Relaxed structures: Sn5Ge7

One point defect at a time was put into Sn5Ge7: Ge vacancy (site 1 of 4); Ge vacancy (site 4 of 4). The perfect cell has 24 atoms. Its lattice was held, and the atoms relaxed.

Sn5Ge7 (P2), relaxed in LDA (VASP):
{"group": "P2", "cell": {"a": 6.014, "b": 6.023, "c": 9.488, "beta": 108.34}, "sites": [["Ge", "1d", 0.5, 0.728, 0.5], ["Ge", "2e", 0.1777, 0.7439, 0.8315], ["Ge", "2e", 0.345, 0.2565, 0.1739], ["Ge", "2e", 0.3465, 0.5099, 0.6719], ["Sn", "1a", 0, 0.4949, 0], ["Sn", "1b", 0, 0.2731, 0.5], ["Sn", "1c", 0.5, 0.0078, 0], ["Sn", "2e", 0.1733, 0.9878, 0.3323]]}

Sn5Ge7 (P2), relaxed in r2SCAN+D3(BJ) (VASP):
{"group": "P2", "cell": {"a": 6.03, "b": 6.039, "c": 9.511, "beta": 108.24}, "sites": [["Ge", "1d", 0.5, 0.7281, 0.5], ["Ge", "2e", 0.1779, 0.7439, 0.8314], ["Ge", "2e", 0.3453, 0.2568, 0.1739], ["Ge", "2e", 0.3466, 0.5098, 0.6718], ["Sn", "1a", 0, 0.4946, 0], ["Sn", "1b", 0, 0.2734, 0.5], ["Sn", "1c", 0.5, 0.0075, 0], ["Sn", "2e", 0.1735, 0.9876, 0.3323]]}

A neutral Ge vacancy (site 1 of 4) in Sn5Ge7 (P2), 24-atom cell, relaxed in r2SCAN (our DFT code):
23
Lattice="6.0518 -6.0668 -0.0095 6.0518 6.0668 -0.0095 -3.0402 0 9.0783" pbc="T T T"
Sn 5.998 -2.989 -0.006
Sn 9.095 -0.048 0.001
Ge 4.342 -1.527 1.491
Ge 1.557 1.578 1.529
Ge 7.629 1.597 1.475
Ge 4.544 4.483 1.532
Sn 5.995 0.073 2.949
Ge 3.059 -3.122 2.996
Sn -0.047 0.071 3.031
Ge 3.129 2.959 2.963
Ge 4.558 1.637 4.541
Ge 4.528 -4.452 4.595
Sn 1.434 -1.725 4.588
Sn 7.699 -1.569 4.589
Sn 3.031 0.058 6.03
Ge 6.014 -3.049 6.051
Ge 5.894 2.957 6.207
Sn 9.388 -0.035 6.387
Ge 4.57 -1.557 7.489
Ge 7.491 1.521 7.498
Ge 1.42 1.582 7.527
Sn -0.295 -0.079 8.856
Sn 3.154 3.192 8.905

A neutral Ge vacancy (site 1 of 4) in Sn5Ge7 (P2), 24-atom cell, relaxed in PBEsol (our DFT code):
23
Lattice="6.0415 -6.0528 -0.0044 6.0415 6.0528 -0.0044 -3.0274 0 9.06" pbc="T T T"
Sn 5.983 -3.01 0.001
Sn 9.091 -0.029 0.005
Ge 7.604 1.633 1.447
Ge 4.338 -1.531 1.519
Ge 1.58 1.545 1.513
Ge 4.556 4.46 1.509
Sn 5.989 0.102 2.942
Ge 3.133 2.948 2.944
Ge 3.05 -3.13 3.013
Sn -0.046 0.07 3.021
Ge 4.502 -4.48 4.617
Sn 1.408 -1.739 4.602
Sn 7.683 -1.563 4.575
Ge 4.572 1.676 4.561
Ge 6.003 -3.058 6.048
Sn 3.018 0.078 6.016
Ge 5.807 3.048 6.311
Sn 9.423 -0.146 6.448
Ge 7.492 1.512 7.429
Ge 4.56 -1.549 7.473
Ge 1.423 1.59 7.551
Sn -0.297 -0.149 8.797
Sn 3.221 3.276 8.794

A neutral Ge vacancy (site 1 of 4) in Sn5Ge7 (P2), 24-atom cell, relaxed in LDA (VASP):
23
Lattice="6.0136 -6.023 -0.0071 6.0136 6.023 -0.0071 -3.0175 0 9.0098" pbc="T T T"
Sn 5.956 -2.996 0.002
Sn 9.048 -0.026 0.002
Ge 7.563 1.629 1.432
Ge 4.316 -1.521 1.507
Ge 1.574 1.531 1.501
Ge 4.536 4.436 1.492
Sn 5.96 0.104 2.923
Ge 3.117 2.934 2.924
Ge 3.032 -3.113 2.998
Sn -0.048 0.067 3.003
Sn 7.645 -1.554 4.543
Ge 4.55 1.67 4.536
Ge 4.477 -4.464 4.589
Sn 1.4 -1.727 4.578
Ge 5.975 -3.044 6.01
Sn 3.001 0.079 5.983
Ge 5.777 3.042 6.282
Sn 9.378 -0.155 6.413
Ge 4.535 -1.543 7.43
Ge 7.457 1.504 7.382
Ge 1.415 1.581 7.514
Sn -0.306 -0.158 8.737
Sn 3.208 3.268 8.731

A neutral Ge vacancy (site 4 of 4) in Sn5Ge7 (P2), 24-atom cell, relaxed in r2SCAN (our DFT code):
23
Lattice="6.0518 -6.0668 -0.0095 6.0518 6.0668 -0.0095 -3.0402 0 9.0783" pbc="T T T"
Sn 6.052 -2.93 -0.01
Sn 6.052 3.074 -0.01
Sn 9.006 -0.046 0.067
Ge 1.594 1.556 1.461
Ge 4.461 -1.54 1.63
Ge 4.446 4.457 1.602
Ge 7.485 1.527 1.657
Ge 3.037 -3.11 2.989
Sn -0.029 0.041 2.993
Ge 3.085 2.862 2.965
Sn 5.64 0.243 3.29
Sn 7.517 -1.637 4.437
Ge 4.532 -4.437 4.53
Sn 1.547 -1.637 4.623
Sn 3.423 0.243 5.769
Ge 6.026 -3.11 6.07
Sn 9.092 0.041 6.066
Ge 5.978 2.862 6.094
Ge 4.603 -1.54 7.429
Ge 1.578 1.527 7.403
Ge 4.617 4.457 7.457
Ge 7.469 1.556 7.598
Sn 0.057 -0.046 8.992

A neutral Ge vacancy (site 4 of 4) in Sn5Ge7 (P2), 24-atom cell, relaxed in PBEsol (our DFT code):
23
Lattice="6.0415 -6.0528 -0.0044 6.0415 6.0528 -0.0044 -3.0274 0 9.06" pbc="T T T"
Sn 6.042 -2.926 -0.004
Sn 6.042 3.074 -0.004
Sn 8.998 -0.072 0.09
Ge 1.613 1.551 1.461
Ge 4.435 4.411 1.646
Ge 4.486 -1.507 1.655
Ge 7.491 1.536 1.66
Ge 3.042 -3.076 2.989
Sn -0.007 0.028 2.991
Ge 3.158 2.744 3.046
Sn 5.597 0.356 3.312
Sn 7.49 -1.63 4.368
Ge 4.528 -4.425 4.526
Sn 1.565 -1.63 4.683
Sn 3.459 0.356 5.74
Ge 5.897 2.744 6.005
Ge 6.013 -3.076 6.062
Sn 9.062 0.028 6.06
Ge 4.57 -1.507 7.396
Ge 1.564 1.536 7.391
Ge 4.621 4.411 7.405
Ge 7.443 1.551 7.59
Sn 0.058 -0.072 8.961

A neutral Ge vacancy (site 4 of 4) in Sn5Ge7 (P2), 24-atom cell, relaxed in LDA (VASP):
23
Lattice="6.0136 -6.023 -0.0071 6.0136 6.023 -0.0071 -3.0175 0 9.0098" pbc="T T T"
Sn 6.014 -2.909 -0.007
Sn 6.014 3.057 -0.007
Sn 8.955 -0.071 0.089
Ge 1.605 1.542 1.451
Ge 4.466 -1.495 1.644
Ge 4.412 4.386 1.636
Ge 7.452 1.526 1.651
Ge 3.026 -3.058 2.971
Sn -0.009 0.027 2.974
Ge 3.144 2.726 3.038
Sn 5.569 0.356 3.299
Sn 7.454 -1.618 4.34
Ge 4.505 -4.405 4.498
Sn 1.556 -1.618 4.655
Sn 3.441 0.356 5.697
Ge 5.984 -3.058 6.025
Sn 9.019 0.027 6.022
Ge 5.866 2.726 5.958
Ge 1.558 1.526 7.344
Ge 4.543 -1.495 7.352
Ge 4.597 4.386 7.36
Ge 7.405 1.542 7.544
Sn 0.054 -0.071 8.906

A neutral Ge vacancy (site 4 of 4) in Sn5Ge7 (P2), 24-atom cell, relaxed in r2SCAN+D3(BJ) (VASP):
23
Lattice="6.0299 -6.0391 -0.0127 6.0299 6.0391 -0.0127 -3.034 0 9.0395" pbc="T T T"
Sn 6.03 -2.915 -0.013
Sn 6.03 3.066 -0.013
Sn 8.976 -0.051 0.069
Ge 1.591 1.548 1.452
Ge 4.447 -1.528 1.622
Ge 7.462 1.525 1.644
Ge 4.429 4.428 1.604
Ge 3.027 -3.089 2.975
Sn -0.028 0.042 2.98
Ge 3.091 2.823 2.972
Sn 5.618 0.261 3.273
Sn 7.488 -1.629 4.403
Ge 4.513 -4.416 4.507
Sn 1.538 -1.629 4.611
Sn 3.408 0.261 5.741
Ge 5.999 -3.089 6.039
Sn 9.054 0.042 6.034
Ge 5.935 2.823 6.042
Ge 4.578 -1.528 7.392
Ge 1.564 1.525 7.37
Ge 4.597 4.428 7.41
Ge 7.435 1.548 7.562
Sn 0.049 -0.051 8.946
